Zr3STe3Se2 (P1)

This crystal was built from Hf3SSe5 (R3; itself made from HfSe2 by substitution) by replacing 60% of the Se by Te in an ordered pattern, then replacing Hf by Zr.

rVV10: plane-wave DFT (our DFT code), gave the structure
HSE06+D3(BJ): hybrid DFT (our DFT code), relaxed for itself
r2SCAN+D3(BJ): meta-GGA DFT (our DFT code), relaxed for itself

Computing times, on virtual CPUs of a shared AMD EPYC server
Method | k-points | One run
rVV10 (our DFT code) | 6×6×5 | 2.8 min on 1 CPU
r2SCAN+D3(BJ) (our DFT code) | 6×6×5 | 2.4 min on 1 CPU
HISS (our DFT code) | 6×6×5 | 1.7 min on 8 CPUs
HSE06+D3(BJ) (our DFT code) | 6×6×5 | 1.9 min on 8 CPUs
HSE06+D3(BJ) (VASP) | 6×6×6 | not given
One run is the wall time to compute the 9-atom cell from scratch, at fixed geometry with those k-points, plus any analysis of its bands, orbitals and charges, which differs between methods. HSE06+D3(BJ) (VASP) takes its exact exchange from every second k-point along each axis.

The formation energy's elemental references include the S8 molecule. HSE06+D3(BJ) (our DFT code): In tests on layered crystals, this functional made a layer's own lattice about 1% too small, and put the layers about 3% too close. HSE06+D3(BJ) tends to make a metal's bands too wide and its moments too large, so a GGA is often nearer to measurement. The density of states is a broadened average over interpolated bands, and can be 20% or more from the value at the Fermi level itself. The geometry comes from the rVV10 functional, which tends to make lattice constants too large, by up to about 3%.

The crystal is triclinic (P1). Its primitive cell in POSCAR format:
Zr3STe3Se2
1.0
3.4016 1.8483 6.5295
-3.3505 1.8513 6.5019
0.0281 -4.0019 6.6072
S Se Te Zr
1 2 3 3
Direct
0.0748 0.072 0.0697
0.9159 0.2575 0.5949
0.4216 0.4207 0.4037
0.5669 0.8993 0.2578
0.2484 0.5614 0.9138
0.7611 0.7762 0.7501
0.3206 0.0154 0.6746
0.0092 0.6693 0.3303
0.6815 0.3282 0.0052

Property | rVV10 | HSE06+D3(BJ) | r2SCAN+D3(BJ)
Formation energy (eV/atom) | −1.132 | −1.333 | −1.359
Volume per atom (Å³) | 28.73 | 25.93 | 28.26
Bulk modulus (GPa) | 30 | n/a | 29
Density of states at E_F (states/eV per atom) | 0.14 | 0.04 | n/a
Shear modulus (GPa) | 19 | n/a | 20
Highest phonon at Γ (cm⁻¹) | 273 | n/a | 288

It has no band gap in rVV10. It has none in HSE06+D3(BJ) either.

At 0 K, rVV10 finds no imaginary vibration at the zone centre.